In2B3P2Sb3 (R3m)

This crystal was built from In2Al3P2Sb3 (R3m; itself made from AlSb by substitution) by replacing Al by B.

Method
Structure relaxed by r2SCAN in the program VASP. Relaxed separately: PBEsol (VASP).

Computing times, on virtual CPUs of a shared AMD EPYC server
Method | k-points | One run
r2SCAN (VASP) | 8×8×8 | 3.7 min on 6 CPUs
PBEsol (VASP) | 8×8×8 | 4.8 min on 2 CPUs
HSE06 (VASP) | 5×5×5 | 47 min on 16 CPUs
One run is the wall time to compute the 10-atom cell from scratch, at fixed geometry with those k-points, plus any analysis of its bands, orbitals and charges, which differs between methods.

An atom moved by 1.1 Å as the cell relaxed, so its bonds may not be those that it was built with. The cell's proportions changed by 31% as it relaxed. A machine-learned potential finds that this structure, once disturbed, distorts and gains at least 12 meV per atom. The formation energy's elemental references include orthorhombic P. The density of states is a broadened average over interpolated bands, and can be 20% or more from the value at the Fermi level itself.

Structure
The crystal is trigonal (R3m). Its primitive cell in JSON:
{"lattice_angstrom": [[-3.5742, 0.0, 0.0], [1.7871, -3.0953, 0.0], [1.7871, 1.0318, 19.347]], "species": ["B", "B", "B", "P", "P", "In", "In", "Sb", "Sb", "Sb"], "fractional": [[0.1649, 0.5825, 0.7474], [0.6126, 0.8063, 0.4189], [0.8387, 0.4193, 0.258], [0.478, 0.239, 0.717], [0.6781, 0.839, 0.5171], [0.0354, 0.0177, 0.0531], [0.3906, 0.1953, 0.5859], [0.2451, 0.6225, 0.8676], [0.9155, 0.4578, 0.3733], [0.1412, 0.0706, 0.2118]]}

Stability
At 0 K, the machine-learned potential PET-MAD-S 1.6 finds almost no stiffness against one strain. In r2SCAN it is unstable against its elements.

Properties
Formation energy (eV/atom): r2SCAN gives 0.246, PBEsol gives 0.290
Volume per atom (Å³): r2SCAN gives 21.40, PBEsol gives 20.61
Density of states at E_F (states/eV per atom): r2SCAN gives 0.21, PBEsol gives 0.26

It has no band gap in r2SCAN.